Relaxed structures: Hf3Ti2N5

Biaxial strain was applied to Hf3Ti2N5 in the (0001) plane. Positive strain is tensile. Indices refer to the conventional cell of the ordered crystal (R-3m). On the cubic axes of the simpler crystal in which Ti and Hf aren't told apart, (0001) is of the type {111}. The atoms and the rest of the lattice relaxed, so that the only stress is the imposed one.

Hf3Ti2N5 (R-3m), relaxed in PBEsol (VASP):
{"group": "R-3m", "cell": {"a": 3.107, "c": 37.856}, "sites": [["Hf", "3b", 0, 0, 0.5], ["Hf", "6c", 0, 0, 0.0968], ["N", "3a", 0, 0, 0], ["N", "6c", 0, 0, 0.2018], ["N", "6c", 0, 0, 0.3962], ["Ti", "6c", 0, 0, 0.3029]]}

Hf3Ti2N5 (R-3m), -0.75% biaxial strain in the (0001) plane, relaxed in PBEsol (VASP):
{"group": "R-3m", "cell": {"a": 3.084, "c": 38.085}, "sites": [["Hf", "3b", 0, 0, 0.5], ["Hf", "6c", 0, 0, 0.0968], ["N", "3a", 0, 0, 0], ["N", "6c", 0, 0, 0.2018], ["N", "6c", 0, 0, 0.396], ["Ti", "6c", 0, 0, 0.3028]]}

Hf3Ti2N5 (R-3m), -1.5% biaxial strain in the (0001) plane, relaxed in PBEsol (VASP):
{"group": "R-3m", "cell": {"a": 3.061, "c": 38.322}, "sites": [["Hf", "3b", 0, 0, 0.5], ["Hf", "6c", 0, 0, 0.0968], ["N", "3a", 0, 0, 0], ["N", "6c", 0, 0, 0.2018], ["N", "6c", 0, 0, 0.3959], ["Ti", "6c", 0, 0, 0.3027]]}

Hf3Ti2N5 (R-3m), -2.25% biaxial strain in the (0001) plane, relaxed in PBEsol (VASP):
{"group": "R-3m", "cell": {"a": 3.038, "c": 38.563}, "sites": [["Hf", "3b", 0, 0, 0.5], ["Hf", "6c", 0, 0, 0.0968], ["N", "3a", 0, 0, 0], ["N", "6c", 0, 0, 0.2018], ["N", "6c", 0, 0, 0.3957], ["Ti", "6c", 0, 0, 0.3027]]}

Hf3Ti2N5 (R-3m), -2.25% biaxial strain in the (0001) plane, other dimensions held, relaxed in PBEsol (VASP):
{"group": "R-3m", "cell": {"a": 3.038, "c": 37.856}, "sites": [["Hf", "3b", 0, 0, 0.5], ["Hf", "6c", 0, 0, 0.0967], ["N", "3a", 0, 0, 0], ["N", "6c", 0, 0, 0.2018], ["N", "6c", 0, 0, 0.3956], ["Ti", "6c", 0, 0, 0.3028]]}
